Relaxed structures: La3TiO4Cl5

Biaxial strain was applied to La3TiO4Cl5 in the (100) plane. Positive strain is tensile. Indices refer to the conventional cell of the ordered crystal (Pnma). The atoms and the rest of the lattice relaxed, so that the only stress is the imposed one.

La3TiO4Cl5 (Pnma), relaxed in HSE06:
{"group": "Pnma", "cell": {"a": 16.868, "b": 4.056, "c": 14.754}, "sites": [["Cl", "4c", 0.0155, 0.75, 0.5968], ["Cl", "4c", 0.0195, 0.75, 0.2136], ["Cl", "4c", 0.0552, 0.75, 0.9451], ["Cl", "4c", 0.1784, 0.25, 0.2771], ["Cl", "4c", 0.2021, 0.25, 0.9006], ["La", "4c", 0.1206, 0.25, 0.0856], ["La", "4c", 0.1216, 0.75, 0.4229], ["La", "4c", 0.1302, 0.75, 0.7618], ["O", "4c", 0.1531, 0.25, 0.4856], ["O", "4c", 0.1558, 0.25, 0.6994], ["O", "4c", 0.1828, 0.75, 0.0917], ["O", "4c", 0.2086, 0.75, 0.5935], ["Ti", "4c", 0.209, 0.25, 0.5915]]}

La3TiO4Cl5 (Pnma), relaxed in PBEsol:
{"group": "Pnma", "cell": {"a": 16.648, "b": 4.038, "c": 14.523}, "sites": [["Cl", "4c", 0.0172, 0.75, 0.5967], ["Cl", "4c", 0.0215, 0.75, 0.2156], ["Cl", "4c", 0.0548, 0.75, 0.9446], ["Cl", "4c", 0.1804, 0.25, 0.275], ["Cl", "4c", 0.2022, 0.25, 0.9001], ["La", "4c", 0.1192, 0.75, 0.4177], ["La", "4c", 0.1203, 0.25, 0.0847], ["La", "4c", 0.1302, 0.75, 0.7621], ["O", "4c", 0.1513, 0.25, 0.4812], ["O", "4c", 0.1541, 0.25, 0.6989], ["O", "4c", 0.182, 0.75, 0.0905], ["O", "4c", 0.2083, 0.75, 0.5918], ["Ti", "4c", 0.2081, 0.25, 0.5891]]}

La3TiO4Cl5 (Pnma), relaxed in r2SCAN:
{"group": "Pnma", "cell": {"a": 16.875, "b": 4.067, "c": 14.734}, "sites": [["Cl", "4c", 0.0167, 0.75, 0.5965], ["Cl", "4c", 0.0207, 0.75, 0.2149], ["Cl", "4c", 0.0551, 0.75, 0.9448], ["Cl", "4c", 0.1798, 0.25, 0.2754], ["Cl", "4c", 0.2024, 0.25, 0.9003], ["La", "4c", 0.1204, 0.75, 0.4202], ["La", "4c", 0.1207, 0.25, 0.0849], ["La", "4c", 0.1304, 0.75, 0.7615], ["O", "4c", 0.1523, 0.25, 0.4833], ["O", "4c", 0.1551, 0.25, 0.6986], ["O", "4c", 0.1829, 0.75, 0.0909], ["O", "4c", 0.2084, 0.75, 0.5923], ["Ti", "4c", 0.2085, 0.25, 0.59]]}

La3TiO4Cl5 (Pnma), relaxed in r2SCAN+D3(BJ):
{"group": "Pnma", "cell": {"a": 16.789, "b": 4.055, "c": 14.649}, "sites": [["Cl", "4c", 0.0173, 0.75, 0.5965], ["Cl", "4c", 0.0212, 0.75, 0.2156], ["Cl", "4c", 0.055, 0.75, 0.9446], ["Cl", "4c", 0.1804, 0.25, 0.2749], ["Cl", "4c", 0.2025, 0.25, 0.9002], ["La", "4c", 0.1195, 0.75, 0.4184], ["La", "4c", 0.1206, 0.25, 0.0848], ["La", "4c", 0.1304, 0.75, 0.7617], ["O", "4c", 0.1518, 0.25, 0.4821], ["O", "4c", 0.1546, 0.25, 0.6983], ["O", "4c", 0.1827, 0.75, 0.0907], ["O", "4c", 0.2083, 0.75, 0.5918], ["Ti", "4c", 0.2082, 0.25, 0.5893]]}

La3TiO4Cl5 (Pnma), -1% biaxial strain in the (100) plane, relaxed in HSE06:
{"group": "Pnma", "cell": {"a": 17.043, "b": 4.015, "c": 14.61}, "sites": [["Cl", "4c", 0.0158, 0.75, 0.5967], ["Cl", "4c", 0.0215, 0.75, 0.2142], ["Cl", "4c", 0.0549, 0.75, 0.9451], ["Cl", "4c", 0.1791, 0.25, 0.2758], ["Cl", "4c", 0.2024, 0.25, 0.9003], ["La", "4c", 0.1201, 0.75, 0.4196], ["La", "4c", 0.1207, 0.25, 0.0849], ["La", "4c", 0.1294, 0.75, 0.7621], ["O", "4c", 0.1526, 0.25, 0.4838], ["O", "4c", 0.1549, 0.25, 0.6986], ["O", "4c", 0.1838, 0.75, 0.0905], ["O", "4c", 0.2077, 0.75, 0.5931], ["Ti", "4c", 0.2087, 0.25, 0.5902]]}

La3TiO4Cl5 (Pnma), -1% biaxial strain in the (100) plane, relaxed in PBEsol:
{"group": "Pnma", "cell": {"a": 16.819, "b": 3.998, "c": 14.377}, "sites": [["Cl", "4c", 0.0175, 0.75, 0.5966], ["Cl", "4c", 0.0229, 0.75, 0.216], ["Cl", "4c", 0.0542, 0.75, 0.9446], ["Cl", "4c", 0.1812, 0.25, 0.2739], ["Cl", "4c", 0.2025, 0.25, 0.9001], ["La", "4c", 0.1179, 0.75, 0.415], ["La", "4c", 0.1199, 0.25, 0.0843], ["La", "4c", 0.1298, 0.75, 0.7625], ["O", "4c", 0.1509, 0.25, 0.4798], ["O", "4c", 0.1534, 0.25, 0.6982], ["O", "4c", 0.1827, 0.75, 0.0895], ["O", "4c", 0.2077, 0.75, 0.5916], ["Ti", "4c", 0.2082, 0.25, 0.588]]}

La3TiO4Cl5 (Pnma), -1% biaxial strain in the (100) plane, relaxed in r2SCAN:
{"group": "Pnma", "cell": {"a": 17.047, "b": 4.026, "c": 14.59}, "sites": [["Cl", "4c", 0.0171, 0.75, 0.5964], ["Cl", "4c", 0.0221, 0.75, 0.2154], ["Cl", "4c", 0.0547, 0.75, 0.9448], ["Cl", "4c", 0.1805, 0.25, 0.2744], ["Cl", "4c", 0.2027, 0.25, 0.9004], ["La", "4c", 0.119, 0.75, 0.4175], ["La", "4c", 0.1204, 0.25, 0.0845], ["La", "4c", 0.1298, 0.75, 0.762], ["O", "4c", 0.1518, 0.25, 0.482], ["O", "4c", 0.1545, 0.25, 0.6981], ["O", "4c", 0.1836, 0.75, 0.0899], ["O", "4c", 0.2077, 0.75, 0.592], ["Ti", "4c", 0.2085, 0.25, 0.589]]}

La3TiO4Cl5 (Pnma), -1% biaxial strain in the (100) plane, relaxed in r2SCAN+D3(BJ):
{"group": "Pnma", "cell": {"a": 16.959, "b": 4.014, "c": 14.507}, "sites": [["Cl", "4c", 0.0176, 0.75, 0.5964], ["Cl", "4c", 0.0225, 0.75, 0.2158], ["Cl", "4c", 0.0546, 0.75, 0.9447], ["Cl", "4c", 0.1811, 0.25, 0.2739], ["Cl", "4c", 0.2029, 0.25, 0.9004], ["La", "4c", 0.1183, 0.75, 0.416], ["La", "4c", 0.1203, 0.25, 0.0845], ["La", "4c", 0.1298, 0.75, 0.7622], ["O", "4c", 0.1513, 0.25, 0.4809], ["O", "4c", 0.1541, 0.25, 0.6979], ["O", "4c", 0.1834, 0.75, 0.0898], ["O", "4c", 0.2076, 0.75, 0.5916], ["Ti", "4c", 0.2082, 0.25, 0.5883]]}

La3TiO4Cl5 (Pnma), -2% biaxial strain in the (100) plane, relaxed in HSE06:
{"group": "Pnma", "cell": {"a": 17.235, "b": 3.974, "c": 14.462}, "sites": [["Cl", "4c", 0.0161, 0.75, 0.5967], ["Cl", "4c", 0.0234, 0.75, 0.2146], ["Cl", "4c", 0.0544, 0.75, 0.9451], ["Cl", "4c", 0.1798, 0.25, 0.2747], ["Cl", "4c", 0.2025, 0.25, 0.9], ["La", "4c", 0.1186, 0.75, 0.4167], ["La", "4c", 0.1207, 0.25, 0.0843], ["La", "4c", 0.1288, 0.75, 0.7625], ["O", "4c", 0.1521, 0.25, 0.4822], ["O", "4c", 0.1541, 0.25, 0.6979], ["O", "4c", 0.1848, 0.75, 0.0894], ["O", "4c", 0.207, 0.75, 0.5927], ["Ti", "4c", 0.2086, 0.25, 0.589]]}

La3TiO4Cl5 (Pnma), -2% biaxial strain in the (100) plane, relaxed in PBEsol:
{"group": "Pnma", "cell": {"a": 17.007, "b": 3.958, "c": 14.232}, "sites": [["Cl", "4c", 0.0178, 0.75, 0.5966], ["Cl", "4c", 0.0241, 0.75, 0.2159], ["Cl", "4c", 0.0538, 0.75, 0.9448], ["Cl", "4c", 0.1819, 0.25, 0.2732], ["Cl", "4c", 0.2029, 0.25, 0.9004], ["La", "4c", 0.1165, 0.75, 0.4129], ["La", "4c", 0.1195, 0.25, 0.0841], ["La", "4c", 0.1295, 0.75, 0.7631], ["O", "4c", 0.1505, 0.25, 0.4788], ["O", "4c", 0.1529, 0.25, 0.6977], ["O", "4c", 0.1833, 0.75, 0.0887], ["O", "4c", 0.2071, 0.75, 0.5916], ["Ti", "4c", 0.2085, 0.25, 0.5871]]}

La3TiO4Cl5 (Pnma), -2% biaxial strain in the (100) plane, relaxed in r2SCAN:
{"group": "Pnma", "cell": {"a": 17.239, "b": 3.985, "c": 14.442}, "sites": [["Cl", "4c", 0.0174, 0.75, 0.5966], ["Cl", "4c", 0.0238, 0.75, 0.2153], ["Cl", "4c", 0.0544, 0.75, 0.945], ["Cl", "4c", 0.1814, 0.25, 0.2737], ["Cl", "4c", 0.2031, 0.25, 0.9006], ["La", "4c", 0.1176, 0.75, 0.4151], ["La", "4c", 0.1204, 0.25, 0.0843], ["La", "4c", 0.1295, 0.75, 0.7627], ["O", "4c", 0.1513, 0.25, 0.4808], ["O", "4c", 0.1539, 0.25, 0.6977], ["O", "4c", 0.1845, 0.75, 0.0892], ["O", "4c", 0.2069, 0.75, 0.5919], ["Ti", "4c", 0.2085, 0.25, 0.5881]]}

La3TiO4Cl5 (Pnma), -2% biaxial strain in the (100) plane, relaxed in r2SCAN+D3(BJ):
{"group": "Pnma", "cell": {"a": 17.148, "b": 3.974, "c": 14.36}, "sites": [["Cl", "4c", 0.018, 0.75, 0.5965], ["Cl", "4c", 0.0238, 0.75, 0.2157], ["Cl", "4c", 0.0543, 0.75, 0.9449], ["Cl", "4c", 0.1818, 0.25, 0.2732], ["Cl", "4c", 0.2033, 0.25, 0.9006], ["La", "4c", 0.1169, 0.75, 0.4139], ["La", "4c", 0.12, 0.25, 0.0842], ["La", "4c", 0.1295, 0.75, 0.7629], ["O", "4c", 0.1508, 0.25, 0.4799], ["O", "4c", 0.1535, 0.25, 0.6975], ["O", "4c", 0.1841, 0.75, 0.0891], ["O", "4c", 0.207, 0.75, 0.5915], ["Ti", "4c", 0.2084, 0.25, 0.5875]]}

La3TiO4Cl5 (Pnma), -3% biaxial strain in the (100) plane, relaxed in HSE06:
{"group": "Pnma", "cell": {"a": 17.45, "b": 3.934, "c": 14.314}, "sites": [["Cl", "4c", 0.0165, 0.75, 0.5968], ["Cl", "4c", 0.0252, 0.75, 0.2146], ["Cl", "4c", 0.0541, 0.75, 0.9452], ["Cl", "4c", 0.1805, 0.25, 0.2738], ["Cl", "4c", 0.2025, 0.25, 0.8998], ["La", "4c", 0.1169, 0.75, 0.4142], ["La", "4c", 0.1208, 0.25, 0.0838], ["La", "4c", 0.1282, 0.75, 0.7629], ["O", "4c", 0.1515, 0.25, 0.4808], ["O", "4c", 0.1534, 0.25, 0.6972], ["O", "4c", 0.1857, 0.75, 0.0884], ["O", "4c", 0.2063, 0.75, 0.5924], ["Ti", "4c", 0.2086, 0.25, 0.5879]]}

La3TiO4Cl5 (Pnma), -3% biaxial strain in the (100) plane, relaxed in PBEsol:
{"group": "Pnma", "cell": {"a": 17.219, "b": 3.917, "c": 14.086}, "sites": [["Cl", "4c", 0.0181, 0.75, 0.5967], ["Cl", "4c", 0.0252, 0.75, 0.2157], ["Cl", "4c", 0.0533, 0.75, 0.945], ["Cl", "4c", 0.1824, 0.25, 0.2726], ["Cl", "4c", 0.203, 0.25, 0.9006], ["La", "4c", 0.115, 0.75, 0.4111], ["La", "4c", 0.1191, 0.25, 0.0839], ["La", "4c", 0.1292, 0.75, 0.7638], ["O", "4c", 0.1501, 0.25, 0.478], ["O", "4c", 0.1524, 0.25, 0.697], ["O", "4c", 0.1838, 0.75, 0.088], ["O", "4c", 0.2067, 0.75, 0.5917], ["Ti", "4c", 0.2089, 0.25, 0.5863]]}

La3TiO4Cl5 (Pnma), -3% biaxial strain in the (100) plane, relaxed in r2SCAN:
{"group": "Pnma", "cell": {"a": 17.447, "b": 3.944, "c": 14.295}, "sites": [["Cl", "4c", 0.0178, 0.75, 0.5967], ["Cl", "4c", 0.0252, 0.75, 0.2152], ["Cl", "4c", 0.0541, 0.75, 0.9452], ["Cl", "4c", 0.182, 0.25, 0.273], ["Cl", "4c", 0.2033, 0.25, 0.9006], ["La", "4c", 0.1161, 0.75, 0.4131], ["La", "4c", 0.1203, 0.25, 0.084], ["La", "4c", 0.1291, 0.75, 0.7634], ["O", "4c", 0.1508, 0.25, 0.4797], ["O", "4c", 0.1533, 0.25, 0.697], ["O", "4c", 0.1852, 0.75, 0.0884], ["O", "4c", 0.2064, 0.75, 0.5918], ["Ti", "4c", 0.2087, 0.25, 0.5871]]}

La3TiO4Cl5 (Pnma), -3% biaxial strain in the (100) plane, relaxed in r2SCAN+D3(BJ):
{"group": "Pnma", "cell": {"a": 17.354, "b": 3.933, "c": 14.214}, "sites": [["Cl", "4c", 0.0184, 0.75, 0.5966], ["Cl", "4c", 0.0249, 0.75, 0.2156], ["Cl", "4c", 0.0539, 0.75, 0.9451], ["Cl", "4c", 0.1825, 0.25, 0.2726], ["Cl", "4c", 0.2035, 0.25, 0.9008], ["La", "4c", 0.1155, 0.75, 0.4121], ["La", "4c", 0.1198, 0.25, 0.0841], ["La", "4c", 0.1291, 0.75, 0.7636], ["O", "4c", 0.1503, 0.25, 0.479], ["O", "4c", 0.1531, 0.25, 0.6969], ["O", "4c", 0.1848, 0.75, 0.0884], ["O", "4c", 0.2065, 0.75, 0.5913], ["Ti", "4c", 0.2087, 0.25, 0.5866]]}

La3TiO4Cl5 (Pnma), -3% biaxial strain in the (100) plane, other dimensions held, relaxed in HSE06:
{"group": "Pnma", "cell": {"a": 16.87, "b": 3.934, "c": 14.314}, "sites": [["Cl", "4c", 0.0184, 0.75, 0.5966], ["Cl", "4c", 0.0232, 0.75, 0.2162], ["Cl", "4c", 0.0541, 0.75, 0.9445], ["Cl", "4c", 0.1817, 0.25, 0.273], ["Cl", "4c", 0.2031, 0.25, 0.9003], ["La", "4c", 0.1164, 0.75, 0.4126], ["La", "4c", 0.1195, 0.25, 0.0843], ["La", "4c", 0.1297, 0.75, 0.7634], ["O", "4c", 0.1505, 0.25, 0.4795], ["O", "4c", 0.1534, 0.25, 0.6972], ["O", "4c", 0.1836, 0.75, 0.0891], ["O", "4c", 0.2077, 0.75, 0.5913], ["Ti", "4c", 0.208, 0.25, 0.5871]]}

La3TiO4Cl5 (Pnma), -3% biaxial strain in the (100) plane, other dimensions held, relaxed in PBEsol:
{"group": "Pnma", "cell": {"a": 16.647, "b": 3.917, "c": 14.086}, "sites": [["Cl", "4c", 0.0198, 0.75, 0.5968], ["Cl", "4c", 0.023, 0.75, 0.2161], ["Cl", "4c", 0.0542, 0.75, 0.9454], ["Cl", "4c", 0.1829, 0.25, 0.2726], ["Cl", "4c", 0.2039, 0.25, 0.9012], ["La", "4c", 0.1144, 0.75, 0.41], ["La", "4c", 0.1185, 0.25, 0.0846], ["La", "4c", 0.1301, 0.75, 0.7649], ["O", "4c", 0.1489, 0.25, 0.4772], ["O", "4c", 0.1517, 0.25, 0.6978], ["O", "4c", 0.1824, 0.75, 0.0898], ["O", "4c", 0.2077, 0.75, 0.5914], ["Ti", "4c", 0.2076, 0.25, 0.5863]]}

La3TiO4Cl5 (Pnma), -3% biaxial strain in the (100) plane, other dimensions held, relaxed in r2SCAN:
{"group": "Pnma", "cell": {"a": 16.873, "b": 3.944, "c": 14.295}, "sites": [["Cl", "4c", 0.0194, 0.75, 0.5965], ["Cl", "4c", 0.023, 0.75, 0.2162], ["Cl", "4c", 0.0544, 0.75, 0.9449], ["Cl", "4c", 0.1825, 0.25, 0.2725], ["Cl", "4c", 0.2038, 0.25, 0.901], ["La", "4c", 0.1156, 0.75, 0.4118], ["La", "4c", 0.1192, 0.25, 0.0845], ["La", "4c", 0.1301, 0.75, 0.764], ["O", "4c", 0.1499, 0.25, 0.4787], ["O", "4c", 0.153, 0.25, 0.6973], ["O", "4c", 0.1833, 0.75, 0.0894], ["O", "4c", 0.2076, 0.75, 0.5912], ["Ti", "4c", 0.2078, 0.25, 0.5868]]}

La3TiO4Cl5 (Pnma), -3% biaxial strain in the (100) plane, other dimensions held, relaxed in r2SCAN+D3(BJ):
{"group": "Pnma", "cell": {"a": 16.789, "b": 3.933, "c": 14.214}, "sites": [["Cl", "4c", 0.0199, 0.75, 0.5965], ["Cl", "4c", 0.0229, 0.75, 0.2163], ["Cl", "4c", 0.0544, 0.75, 0.9451], ["Cl", "4c", 0.1829, 0.25, 0.2724], ["Cl", "4c", 0.204, 0.25, 0.9013], ["La", "4c", 0.1149, 0.75, 0.4109], ["La", "4c", 0.1188, 0.25, 0.0847], ["La", "4c", 0.1301, 0.75, 0.7644], ["O", "4c", 0.1494, 0.25, 0.4781], ["O", "4c", 0.1526, 0.25, 0.6974], ["O", "4c", 0.183, 0.75, 0.0898], ["O", "4c", 0.2076, 0.75, 0.591], ["Ti", "4c", 0.2077, 0.25, 0.5865]]}
